Relaxed structures: Ir

In pure Ir, every Ir atom was replaced by Rh, Ag or Pt. Each began in the structure of Ir, and the atoms and the lattice relaxed within its symmetry.

Rh (Fm-3m), relaxed in rSCAN (GPAW):
{"group": "Fm-3m", "cell": {"a": 3.813}, "sites": [["Rh", "4a", 0, 0, 0]]}
